Trigonal Ca2Au2AsBi from first principles

Ca2Au2AsBi was built from Ca2Au2AsSb (P3m1) by replacing Sb by Bi.

The geometry is from PBEsol (our DFT code, 420 eV cutoff) under symmetry constraints. Values from the hybrid HSE06 (our DFT code) and the machine-learned potential PET-MAD-S 1.6 follow a separate relaxation.

Computing times, on virtual CPUs of a shared AMD EPYC server
Method | k-points | One run
PBEsol (our DFT code) | 9×9×5 | 38 s on 1 CPU
r2SCAN (our DFT code) | 9×9×5 | 34 s on 1 CPU
OFR2 (VASP) | 9×9×5 | not given
HSE06 (our DFT code) | 9×9×5 | 1.8 min on 8 CPUs
PET-MAD-S 1.6 | n/a | under 1 s on 1 CPU
One run is the wall time to compute the 6-atom cell from scratch, at fixed geometry with those k-points, plus any analysis of its bands, orbitals and charges, which differs between methods.

A machine-learned potential finds that this structure, once disturbed, distorts and gains at least 9 meV per atom. HSE06 tends to make a metal's bands too wide and its moments too large, so a GGA is often nearer to measurement. The density of states is a broadened average over interpolated bands, and can be 20% or more from the value at the Fermi level itself.

The crystal is trigonal (P3m1). Its primitive cell in POSCAR format:
Ca2Au2AsBi
1.0
4.6058 0 0
-2.3029 3.9888 0
0 0 7.5773
Ca As Bi Au
2 1 1 2
Direct
0 0 0.0073
0 0 0.4808
0.6667 0.3333 0.281
0.3333 0.6667 0.7795
0.3333 0.6667 0.2085
0.6667 0.3333 0.6684

Property | Method and value
Formation energy (eV/atom) | PBEsol gives −0.746, HSE06 gives −0.789, PET-MAD-S 1.6 gives −0.831
Volume per atom (Å³) | PBEsol gives 23.20, HSE06 gives 24.42, PET-MAD-S 1.6 gives 24.53
Bulk modulus (GPa) | PBEsol gives 64, HSE06 gives 47, PET-MAD-S 1.6 gives 51
Density of states at E_F (states/eV per atom) | PBEsol gives 0.11, HSE06 gives 0.06
Shear modulus (GPa) | PBEsol gives 27, HSE06 gives 24, PET-MAD-S 1.6 gives 24
Debye temperature from elasticity (K) | PBEsol gives 202, HSE06 gives 192, PET-MAD-S 1.6 gives 190

It has no band gap in PBEsol. It has none in HSE06 either.

At 0 K, PBEsol finds no imaginary vibration at the zone centre, though PET-MAD-S 1.6 finds a vibration that is very soft or unstable.